Relaxed structures: YB6

In YB6, one Y atom in 8 was replaced by Pb or Bi. All runs used one cell of 56 atoms, in which the atoms and the lattice relaxed.

YB6 (Pm-3m), relaxed in r2SCAN+SOC:
{"group": "Pm-3m", "cell": {"a": 4.089}, "sites": [["B", "6f", 0.1989, 0.5, 0.5], ["Y", "1a", 0, 0, 0]]}

Pb substituting for Y in YB6 (Pm-3m), 1 in 8, relaxed in r2SCAN:
{"group": "Pm-3m", "cell": {"a": 8.209}, "sites": [["B", "24m", 0.1002, 0.2513, 0.2513], ["B", "24m", 0.2507, 0.2507, 0.4009], ["Pb", "1a", 0, 0, 0], ["Y", "1b", 0.5, 0.5, 0.5], ["Y", "3c", 0, 0.5, 0.5], ["Y", "3d", 0, 0, 0.5]]}

Pb substituting for Y in YB6 (Pm-3m), 1 in 8, relaxed in PBEsol:
{"group": "Pm-3m", "cell": {"a": 8.181}, "sites": [["B", "24m", 0.1001, 0.2513, 0.2513], ["B", "24m", 0.2507, 0.2507, 0.4009], ["Pb", "1a", 0, 0, 0], ["Y", "1b", 0.5, 0.5, 0.5], ["Y", "3c", 0, 0.5, 0.5], ["Y", "3d", 0, 0, 0.5]]}

Pb substituting for Y in YB6 (Pm-3m), 1 in 8, relaxed in r2SCAN+SOC:
{"group": "Pm-3m", "cell": {"a": 8.21}, "sites": [["B", "24m", 0.1002, 0.2513, 0.2513], ["B", "24m", 0.2507, 0.2507, 0.4009], ["Pb", "1a", 0, 0, 0], ["Y", "1b", 0.5, 0.5, 0.5], ["Y", "3c", 0, 0.5, 0.5], ["Y", "3d", 0, 0, 0.5]]}

Pb substituting for Y in YB6 (Pm-3m), 1 in 8, relaxed in HSE06:
{"group": "Pm-3m", "cell": {"a": 8.193}, "sites": [["B", "24m", 0.1003, 0.2512, 0.2512], ["B", "24m", 0.2506, 0.2506, 0.4007], ["Pb", "1a", 0, 0, 0], ["Y", "1b", 0.5, 0.5, 0.5], ["Y", "3c", 0, 0.5, 0.5], ["Y", "3d", 0, 0, 0.5]]}

Bi substituting for Y in YB6 (Pm-3m), 1 in 8, relaxed in r2SCAN:
{"group": "Pm-3m", "cell": {"a": 8.207}, "sites": [["B", "24m", 0.1001, 0.251, 0.251], ["B", "24m", 0.2506, 0.2506, 0.4009], ["Bi", "1a", 0, 0, 0], ["Y", "1b", 0.5, 0.5, 0.5], ["Y", "3c", 0, 0.5, 0.5], ["Y", "3d", 0, 0, 0.5]]}

Bi substituting for Y in YB6 (Pm-3m), 1 in 8, relaxed in PBEsol:
{"group": "Pm-3m", "cell": {"a": 8.178}, "sites": [["B", "24m", 0.1, 0.251, 0.251], ["B", "24m", 0.2506, 0.2506, 0.401], ["Bi", "1a", 0, 0, 0], ["Y", "1b", 0.5, 0.5, 0.5], ["Y", "3c", 0, 0.5, 0.5], ["Y", "3d", 0, 0, 0.5]]}

Bi substituting for Y in YB6 (Pm-3m), 1 in 8, relaxed in r2SCAN+SOC:
{"group": "Pm-3m", "cell": {"a": 8.224}, "sites": [["B", "24m", 0.1006, 0.2517, 0.2517], ["B", "24m", 0.2513, 0.2513, 0.4011], ["Bi", "1a", 0, 0, 0], ["Y", "1b", 0.5, 0.5, 0.5], ["Y", "3c", 0, 0.5, 0.5], ["Y", "3d", 0, 0, 0.5]]}

Bi substituting for Y in YB6 (Pm-3m), 1 in 8, relaxed in HSE06:
{"group": "Pm-3m", "cell": {"a": 8.19}, "sites": [["B", "24m", 0.1002, 0.2509, 0.2509], ["B", "24m", 0.2506, 0.2506, 0.4008], ["Bi", "1a", 0, 0, 0], ["Y", "1b", 0.5, 0.5, 0.5], ["Y", "3c", 0, 0.5, 0.5], ["Y", "3d", 0, 0, 0.5]]}
